Relaxed structures: Cd5ZnS5Te

The amount of In in Cd5ZnS5Te was varied, by putting it in place of one Cd atom (site 2 of 5) in cells of 36, 24 and 12 atoms. In each cell the atoms and the lattice relaxed.

In substituting for Cd (site 2 of 5) in Cd5ZnS5Te (Cm), 6.67% In, relaxed in r2SCAN (doubtful: the k-mesh, or the interpolation on it, may be too coarse):
36
Lattice="-7.751 -6.2776 0.0098 -7.751 6.2776 0.0098 2.626 0 -9.6296" pbc="T T T"
S -9.828 -2.093 -9.604
S -2.088 -0.006 -9.613
S -9.839 2.099 -9.603
Zn -0.973 -2.093 -9.028
Zn -8.75 0.016 -9.013
Zn -0.999 2.077 -9.023
Cd -4.476 -4.193 -8.613
Cd -4.476 0.008 -8.613
Cd -4.486 4.185 -8.634
S -4.699 -2.093 -7.179
S -12.457 -0.006 -7.169
S -4.706 2.099 -7.179
S -8.394 -4.188 -6.723
S -8.394 0.003 -6.723
S -8.4 4.185 -6.721
Cd -7.043 -2.093 -6.177
Cd 0.712 -0.004 -6.159
Cd -7.039 2.097 -6.149
Cd -2.853 -2.093 -5.395
Cd -10.605 0.016 -5.407
Cd -2.854 2.076 -5.417
S -10.724 -2.093 -3.955
S -2.959 -0.002 -3.932
S -10.71 2.094 -3.922
Te -6.667 -2.093 -3.364
Te -14.415 0.007 -3.337
Te -6.664 2.085 -3.346
Cd -5.049 -4.188 -2.504
Cd -5.049 0.003 -2.504
Cd -5.071 4.185 -2.506
Cd -1.331 -0.03 -1.967
Cd -9.082 2.123 -1.957
In -9.133 -2.093 -1.919
S -9.256 -4.238 -0.456
S -9.256 0.053 -0.456
S -9.255 4.185 -0.479

In substituting for Cd (site 2 of 5) in Cd5ZnS5Te (Cm), 6.67% In, relaxed in PBEsol (doubtful: the k-mesh, or the interpolation on it, may be too coarse):
36
Lattice="-7.6787 -6.2183 0.0133 -7.6787 6.2183 0.0133 2.606 0 -9.5532" pbc="T T T"
S -9.74 -2.073 -9.524
S -2.07 -0.007 -9.537
S -9.748 2.08 -9.524
Zn -0.964 -2.073 -8.958
Zn -0.993 2.059 -8.953
Zn -8.671 0.014 -8.939
Cd -4.442 4.146 -8.56
Cd -4.431 -4.152 -8.541
Cd -4.431 0.007 -8.541
S -4.651 -2.073 -7.116
S -12.337 -0.005 -7.103
S -4.658 2.078 -7.116
S -8.314 -4.149 -6.66
S -8.314 0.003 -6.66
S -8.319 4.146 -6.659
Cd -6.974 -2.073 -6.126
Cd 0.71 -0.004 -6.11
Cd -6.969 2.077 -6.096
Cd -10.503 0.017 -5.355
Cd -2.824 2.056 -5.368
Cd -2.823 -2.073 -5.347
S -10.625 -2.073 -3.917
S -2.928 -0.002 -3.898
S -10.607 2.075 -3.885
Te -6.597 -2.073 -3.344
Te -14.281 0.008 -3.309
Te -6.602 2.065 -3.322
Cd -5 -4.15 -2.481
Cd -5 0.005 -2.481
Cd -5.024 4.146 -2.483
Cd -1.313 -0.029 -1.952
In -9.037 -2.073 -1.902
Cd -8.992 2.102 -1.938
S -9.163 4.146 -0.472
S -9.167 -4.2 -0.446
S -9.167 0.055 -0.446

In substituting for Cd (site 2 of 5) in Cd5ZnS5Te (Cm), 6.67% In, relaxed in HSE06 (doubtful: differences from other cells or methods may come from unequal k-meshes, smearings or other settings):
36
Lattice="-7.7783 -6.2877 0.0086 -7.7783 6.2877 0.0086 2.6336 0 -9.6502" pbc="T T T"
S -2.108 -0.001 -9.643
S -9.886 2.097 -9.634
Zn -0.978 -2.096 -9.052
Zn -1.012 2.095 -9.055
Zn -8.79 0 -9.046
Cd -4.495 -4.197 -8.619
Cd -4.495 0.006 -8.619
Cd -4.519 4.192 -8.636
S -4.718 -2.096 -7.183
S -12.499 -0.004 -7.172
S -4.72 2.1 -7.181
S -8.423 -4.195 -6.739
S -8.423 0.003 -6.739
S -8.428 4.192 -6.73
Cd -7.072 -2.096 -6.198
Cd 0.714 -0.005 -6.172
Cd -7.064 2.101 -6.164
Cd -2.862 -2.096 -5.402
Cd -10.636 0.019 -5.409
Cd -2.858 2.077 -5.417
S -10.743 -2.096 -3.91
S -2.976 -0.002 -3.931
S -10.754 2.098 -3.923
Te -6.681 -2.096 -3.374
Te -14.471 0.008 -3.352
Te -6.693 2.088 -3.36
Cd -5.072 -4.209 -2.51
Cd -5.072 0.017 -2.51
Cd -5.109 4.192 -2.515
In -9.117 -2.096 -1.95
Cd -1.335 -0.027 -1.975
Cd -9.113 2.123 -1.967
S -9.279 -4.195 -0.499
S -9.279 0.003 -0.499
S -9.278 4.192 -0.49
S -12.527 -2.096 0.013

In substituting for Cd (site 2 of 5) in Cd5ZnS5Te (Cm), 10% In, relaxed in r2SCAN (doubtful: the k-mesh, or the interpolation on it, may be too coarse):
24
Lattice="7.7473 -2.0995 -0.0132 0 -8.3982 -0.0012 2.6285 -4.2005 -9.6474" pbc="T T T"
S 5.684 -10.5 -9.645
S 5.642 -6.3 -9.642
Zn 6.756 -12.621 -9.05
Zn 6.751 -8.377 -9.051
Cd 3.285 -10.517 -8.648
Cd 3.26 -6.277 -8.631
S 3.044 -8.404 -7.23
S 3.064 -4.192 -7.18
S 7.105 -12.596 -6.756
S 7.102 -8.405 -6.758
Cd 8.465 -10.5 -6.195
Cd 8.456 -6.301 -6.223
Cd 4.883 -8.41 -5.445
Cd 4.905 -4.188 -5.409
S 4.786 -10.49 -3.958
S 4.789 -6.308 -3.97
Te 1.103 -8.403 -3.379
Te 1.091 -4.207 -3.386
Cd 2.692 -6.306 -2.516
Cd 2.696 -2.105 -2.52
Cd 6.429 -10.491 -2.016
In 6.38 -6.294 -1.909
S 6.244 -8.471 -0.481
S 6.236 -4.115 -0.479

In substituting for Cd (site 2 of 5) in Cd5ZnS5Te (Cm), 10% In, relaxed in PBEsol (doubtful: the k-mesh, or the interpolation on it, may be too coarse):
24
Lattice="7.6757 -2.0785 -0.0152 -0.0011 -8.3178 0 2.6068 -4.1586 -9.5708" pbc="T T T"
S 5.629 -10.398 -9.57
S 5.587 -6.238 -9.569
Zn 6.689 -12.497 -8.981
Zn 6.685 -8.297 -8.983
Cd 3.257 -10.414 -8.576
Cd 3.231 -6.217 -8.563
S 3.021 -8.321 -7.167
S 3.04 -4.151 -7.121
S 7.039 -12.472 -6.698
S 7.038 -8.323 -6.701
Cd 8.38 -6.238 -6.179
Cd 8.391 -10.397 -6.148
Cd 4.842 -8.327 -5.396
Cd 4.863 -4.146 -5.363
S 4.738 -10.388 -3.925
S 4.743 -6.246 -3.935
Te 1.092 -8.321 -3.358
Te 1.081 -4.166 -3.369
Cd 2.665 -6.244 -2.493
Cd 2.668 -2.083 -2.5
Cd 6.372 -10.39 -2.007
In 6.328 -6.235 -1.893
S 6.191 -8.395 -0.476
S 6.182 -4.073 -0.478

In substituting for Cd (site 2 of 5) in Cd5ZnS5Te (Cm), 10% In, relaxed in HSE06 (doubtful: differences from other cells or methods may come from unequal k-meshes, smearings or other settings):
24
Lattice="7.7666 -2.1049 -0.0066 0.0009 -8.4161 0.0009 2.6279 -4.2073 -9.6673" pbc="T T T"
Zn 6.766 -12.64 -9.069
Zn 6.764 -8.401 -9.072
Cd 3.279 -10.536 -8.645
Cd 3.264 -6.295 -8.638
S 3.052 -8.419 -7.226
S 3.061 -4.204 -7.19
S 7.121 -12.619 -6.758
S 7.12 -8.422 -6.763
Cd 8.484 -10.52 -6.195
Cd 8.467 -6.312 -6.227
Cd 4.899 -8.43 -5.44
Cd 4.909 -4.192 -5.416
S 4.795 -10.513 -3.95
S 4.802 -6.316 -3.958
Te 1.102 -8.417 -3.385
Te 1.091 -4.211 -3.394
Cd 2.686 -6.319 -2.523
Cd 2.692 -2.1 -2.53
Cd 6.446 -10.517 -2.007
In 6.406 -6.314 -1.928
S 6.274 -8.468 -0.493
S 6.27 -4.155 -0.498
S 3.044 -6.313 -0.004
S 3.016 -2.105 -0.004

In substituting for Cd (site 2 of 5) in Cd5ZnS5Te (Cm), 20% In, relaxed in r2SCAN:
12
Lattice="0 -4.3054 0 7.691 2.1527 -0.0847 -2.6993 0 9.6434" pbc="T T T"
S 2.985 -2.153 -0.005
Zn 4.035 0 0.576
Cd 0.6 -2.153 1.01
S 0.392 0 2.392
S 4.414 0 2.864
Cd 5.743 -2.153 3.323
Cd 2.203 0 4.212
S 2.131 -2.153 5.639
Te -1.507 0 6.223
Cd 0.028 -2.153 7.106
In 3.746 -2.153 7.691
S 3.432 0 9.093

In substituting for Cd (site 2 of 5) in Cd5ZnS5Te (Cm), 20% In, relaxed in PBEsol:
12
Lattice="0 -4.261 0 7.6262 2.1305 -0.0099 -2.5838 0 9.5456" pbc="T T T"
S 3.009 -2.13 0.02
Zn 4.043 0 0.597
Cd 0.646 -2.13 1.025
S 0.416 0 2.388
S 4.414 0 2.879
Cd 5.716 -2.13 3.372
Cd 2.211 0 4.186
S 2.125 -2.13 5.602
Te -1.467 0 6.176
Cd 0.05 -2.13 7.074
In 3.716 -2.13 7.639
S 3.573 0 9.063
